Zn4SnSe5 (R-3m)

This crystal was built from Pb4SnSe5 (R3m; itself made from Pb4SnS4Te by substitution) by replacing Pb by Zn.

How was it computed?
PBE: plane-wave DFT (VASP), gave the structure
MACE-MPA-0: machine-learned potential, relaxed for itself

Computing times, on virtual CPUs of a shared server
Method | k-points | Work | Runs | Total CPU time
PBE (VASP) | 7×7×7 or 9×9×9 | 3 cells of 10 atoms, relaxed | 24 | 1.8 h
r2SCAN (VASP) | 7×7×7 or 9×9×9 | 3 cells of 10 atoms, fixed geometry | 13 | 5.8 h
MACE-MPA-0 | n/a | 3 cells of 10 atoms, relaxed, some with phonons and elastic constants | 60 | under 20 s
This crystal was computed as one of a series. A total includes any relaxation, mostly from another method's geometry, and further runs for band edges, spin states, other properties or references, whose cells and meshes can differ.

A machine-learned potential finds that this structure, once disturbed, distorts and gains at least 104 meV per atom. The density of states is a broadened average over interpolated bands, and can be 20% or more from the value at the Fermi level itself.

Where are the atoms?
Trigonal, R-3m (No. 166, hexagonal axes), with a = 3.886 Å, c = 47.778 Å
Se 6c (0, 0, 0.1019), 3b (0, 0, 1/2), 6c (0, 0, 0.2941)
Sn 3a (0, 0, 0)
Zn 6c (0, 0, 0.4054), 6c (0, 0, 0.1979)

What is known of its stability?
At 0 K, MACE-MPA-0 finds it unstable, with imaginary vibration at the zone centre (down to 27i cm⁻¹).

What does the calculation predict?
Property | Method and value
Formation energy (eV/atom) | PBE gives −0.407, MACE-MPA-0 gives −0.415
Volume per atom (Å³) | PBE gives 20.83, MACE-MPA-0 gives 20.76
Density of states at E_F (states/eV per atom) | PBE gives 0.12

It has no band gap in PBE, and the states at the Fermi level are mainly Se p and Zn s.